Relaxed structures: V2SnGeH2

In V2SnGeH2, every Ge atom was replaced by Si, Zr or Pb. Each began in the structure of V2SnGeH2, and the atoms and the lattice relaxed within its symmetry.

V2SnSiH2 (Pmm2), held on the lattice of V2SnGeH2, relaxed in PBEsol (GPAW):
{"group": "Pmm2", "cell": {"a": 3.236, "b": 3.744, "c": 5.625}, "sites": [["H", "1b", 0, 0.5, 0.9964], ["H", "1d", 0.5, 0.5, 0.5003], ["Si", "1a", 0, 0, 0.6659], ["Sn", "1c", 0.5, 0, 0.1663], ["V", "1b", 0, 0.5, 0.3555], ["V", "1d", 0.5, 0.5, 0.8157]]}
